ScAlTe3 (P21/m)

This crystal was built from BiAlTe3 (P21/m) by replacing Bi by Sc.

How was it computed?
The geometry is from r2SCAN (our DFT code, 500 eV cutoff) under symmetry constraints. Values from the hybrid HSE06 (VASP) and PBEsol (our DFT code) follow a separate relaxation.

Computing times, on virtual CPUs of a shared Intel Xeon server
Method | k-points | One run
r2SCAN (our DFT code) | 3×6×3 | 1.7 min on 1 CPU
PBEsol (our DFT code) | 3×6×3 | 55 s on 1 CPU
SCAN (VASP) | 3×6×3 | not given
SCAN0 (VASP) | 2×4×1 | not given
HSE06 (VASP) | 2×4×2 | not given
One run is the wall time to compute the 10-atom cell from scratch, at fixed geometry with those k-points, plus any analysis of its bands, orbitals and charges, which differs between methods. Semilocal runs correct the energies, forces and stresses of HSE06 (VASP) for a coarse k-mesh, and a single run's time leaves them out.

Spin-orbit coupling is left out of the properties listed below, though the crystal holds Te. The HSE06 k-mesh is coarse, which can put its gap about 0.05 eV off.

Where are the atoms?
The crystal is monoclinic (P21/m). Its primitive cell in extended XYZ format, in Å:
10
Lattice="7.6786 0 0.1171 0 4.1141 0 -0.1544 0 10.5494" pbc="T T T"
Al 3.378 3.086 6.606
Al 4.146 1.029 4.061
Te -0.125 3.086 8.789
Te 7.649 1.029 1.877
Te 3.819 3.086 9.135
Te 3.705 1.029 1.532
Te 5.549 3.086 5.03
Te 1.975 1.029 5.636
Sc 1.628 3.086 0.61
Sc 5.897 1.029 10.057

What does the calculation predict?
Property | Method and value
Band gap (eV) | r2SCAN gives 1.37, HSE06 gives 1.71, PBEsol gives 0.92
Formation energy (eV/atom) | r2SCAN gives −0.928, HSE06 gives −0.943, PBEsol gives −0.737
Volume per atom (Å³) | r2SCAN gives 33.33, HSE06 gives 33.17, PBEsol gives 31.59
Bulk modulus (GPa) | PBEsol gives 24

In r2SCAN the gap is indirect; the valence edge is mainly Te p and Sc d; the conduction edge is mainly Al s, Sc d and Al p. SCAN0 typically makes a semiconductor's gap 0.7 eV too wide. The hybrid SCAN0 in the program VASP disagrees on the band gap, giving 2.50 eV. The machine-learned potential PET-OMAD-S+D3(BJ) disagrees on the volume per atom, giving 29.21 Å³.

What is known of its stability?
At 0 K, r2SCAN finds no imaginary vibration at the zone centre, though the machine-learned potential PET-OMAD-S+D3(BJ) finds almost no stiffness against one strain.